Relaxed structures: Li8WO6

In Li8WO6, every W atom was replaced by Ti, Sn, Hf or Pb. Each began in the structure of Li8WO6, and the atoms and the lattice relaxed within its symmetry.

Li8TiO6 (R-3), relaxed in PBEsol (VASP):
{"group": "R-3", "cell": {"a": 5.342, "c": 14.923}, "sites": [["Li", "6c", 0, 0, 0.3405], ["Li", "18f", 0.0162, 0.3708, 0.8812], ["O", "18f", 0.0099, 0.309, 0.078], ["Ti", "3a", 0, 0, 0]]}
